Relaxed structures: SnSi11

Biaxial strain was applied to SnSi11 in the (0001) plane. Positive strain is tensile. The atoms and the rest of the lattice relaxed, so that the only stress is the imposed one.

SnSi11 (P3m1), -0.75% biaxial strain in the (0001) plane, relaxed in r2SCAN (VASP):
{"group": "P3m1", "cell": {"a": 3.861, "c": 19.421}, "sites": [["Si", "1b", "1/3", "2/3", 0.1769], ["Si", "1b", "1/3", "2/3", 0.5277], ["Si", "1b", "1/3", "2/3", 0.6497], ["Si", "1b", "1/3", "2/3", 0.8525], ["Si", "1b", "1/3", "2/3", 0.9746], ["Si", "1c", "2/3", "1/3", 0.0149], ["Si", "1c", "2/3", "1/3", 0.1371], ["Si", "1c", "2/3", "1/3", 0.3667], ["Si", "1c", "2/3", "1/3", 0.4874], ["Si", "1c", "2/3", "1/3", 0.6902], ["Si", "1c", "2/3", "1/3", 0.8122], ["Sn", "1b", "1/3", "2/3", 0.3102]]}

SnSi11 (P3m1), -0.75% biaxial strain in the (0001) plane, relaxed in PBEsol (VASP):
{"group": "P3m1", "cell": {"a": 3.855, "c": 19.386}, "sites": [["Si", "1b", "1/3", "2/3", 0.1763], ["Si", "1b", "1/3", "2/3", 0.5281], ["Si", "1b", "1/3", "2/3", 0.6501], ["Si", "1b", "1/3", "2/3", 0.8525], ["Si", "1b", "1/3", "2/3", 0.9746], ["Si", "1c", "2/3", "1/3", 0.0146], ["Si", "1c", "2/3", "1/3", 0.1367], ["Si", "1c", "2/3", "1/3", 0.3671], ["Si", "1c", "2/3", "1/3", 0.4879], ["Si", "1c", "2/3", "1/3", 0.6903], ["Si", "1c", "2/3", "1/3", 0.8124], ["Sn", "1b", "1/3", "2/3", 0.3094]]}

SnSi11 (P3m1), -1.5% biaxial strain in the (0001) plane, relaxed in r2SCAN (VASP):
{"group": "P3m1", "cell": {"a": 3.832, "c": 19.472}, "sites": [["Si", "1b", "1/3", "2/3", 0.177], ["Si", "1b", "1/3", "2/3", 0.528], ["Si", "1b", "1/3", "2/3", 0.6496], ["Si", "1b", "1/3", "2/3", 0.8528], ["Si", "1b", "1/3", "2/3", 0.9744], ["Si", "1c", "2/3", "1/3", 0.0151], ["Si", "1c", "2/3", "1/3", 0.1368], ["Si", "1c", "2/3", "1/3", 0.3671], ["Si", "1c", "2/3", "1/3", 0.4873], ["Si", "1c", "2/3", "1/3", 0.6904], ["Si", "1c", "2/3", "1/3", 0.812], ["Sn", "1b", "1/3", "2/3", 0.3097]]}

SnSi11 (P3m1), -1.5% biaxial strain in the (0001) plane, relaxed in PBEsol (VASP):
{"group": "P3m1", "cell": {"a": 3.826, "c": 19.448}, "sites": [["Si", "1b", "1/3", "2/3", 0.1764], ["Si", "1b", "1/3", "2/3", 0.5284], ["Si", "1b", "1/3", "2/3", 0.65], ["Si", "1b", "1/3", "2/3", 0.8527], ["Si", "1b", "1/3", "2/3", 0.9743], ["Si", "1c", "2/3", "1/3", 0.0147], ["Si", "1c", "2/3", "1/3", 0.1363], ["Si", "1c", "2/3", "1/3", 0.3676], ["Si", "1c", "2/3", "1/3", 0.4879], ["Si", "1c", "2/3", "1/3", 0.6906], ["Si", "1c", "2/3", "1/3", 0.8122], ["Sn", "1b", "1/3", "2/3", 0.3089]]}

SnSi11 (P3m1), -2.25% biaxial strain in the (0001) plane, relaxed in r2SCAN (VASP):
{"group": "P3m1", "cell": {"a": 3.803, "c": 19.527}, "sites": [["Si", "1b", "1/3", "2/3", 0.1771], ["Si", "1b", "1/3", "2/3", 0.5282], ["Si", "1b", "1/3", "2/3", 0.6494], ["Si", "1b", "1/3", "2/3", 0.853], ["Si", "1b", "1/3", "2/3", 0.9741], ["Si", "1c", "2/3", "1/3", 0.0152], ["Si", "1c", "2/3", "1/3", 0.1365], ["Si", "1c", "2/3", "1/3", 0.3675], ["Si", "1c", "2/3", "1/3", 0.4871], ["Si", "1c", "2/3", "1/3", 0.6906], ["Si", "1c", "2/3", "1/3", 0.8118], ["Sn", "1b", "1/3", "2/3", 0.3093]]}

SnSi11 (P3m1), -2.25% biaxial strain in the (0001) plane, relaxed in PBEsol (VASP):
{"group": "P3m1", "cell": {"a": 3.797, "c": 19.521}, "sites": [["Si", "1b", "1/3", "2/3", 0.1764], ["Si", "1b", "1/3", "2/3", 0.5289], ["Si", "1b", "1/3", "2/3", 0.6498], ["Si", "1b", "1/3", "2/3", 0.853], ["Si", "1b", "1/3", "2/3", 0.974], ["Si", "1c", "2/3", "1/3", 0.0149], ["Si", "1c", "2/3", "1/3", 0.1359], ["Si", "1c", "2/3", "1/3", 0.3682], ["Si", "1c", "2/3", "1/3", 0.4878], ["Si", "1c", "2/3", "1/3", 0.6909], ["Si", "1c", "2/3", "1/3", 0.8119], ["Sn", "1b", "1/3", "2/3", 0.3084]]}

SnSi11 (P3m1), -2.25% biaxial strain in the (0001) plane, other dimensions held, relaxed in r2SCAN (VASP):
{"group": "P3m1", "cell": {"a": 3.803, "c": 19.375}, "sites": [["Si", "1b", "1/3", "2/3", 0.1769], ["Si", "1b", "1/3", "2/3", 0.5281], ["Si", "1b", "1/3", "2/3", 0.6496], ["Si", "1b", "1/3", "2/3", 0.8528], ["Si", "1b", "1/3", "2/3", 0.9743], ["Si", "1c", "2/3", "1/3", 0.0151], ["Si", "1c", "2/3", "1/3", 0.1367], ["Si", "1c", "2/3", "1/3", 0.3673], ["Si", "1c", "2/3", "1/3", 0.4873], ["Si", "1c", "2/3", "1/3", 0.6905], ["Si", "1c", "2/3", "1/3", 0.812], ["Sn", "1b", "1/3", "2/3", 0.3094]]}

SnSi11 (P3m1), -2.25% biaxial strain in the (0001) plane, other dimensions held, relaxed in PBEsol (VASP):
{"group": "P3m1", "cell": {"a": 3.797, "c": 19.33}, "sites": [["Si", "1b", "1/3", "2/3", 0.1762], ["Si", "1b", "1/3", "2/3", 0.5287], ["Si", "1b", "1/3", "2/3", 0.6501], ["Si", "1b", "1/3", "2/3", 0.8528], ["Si", "1b", "1/3", "2/3", 0.9742], ["Si", "1c", "2/3", "1/3", 0.0146], ["Si", "1c", "2/3", "1/3", 0.1361], ["Si", "1c", "2/3", "1/3", 0.3679], ["Si", "1c", "2/3", "1/3", 0.488], ["Si", "1c", "2/3", "1/3", 0.6907], ["Si", "1c", "2/3", "1/3", 0.8122], ["Sn", "1b", "1/3", "2/3", 0.3084]]}
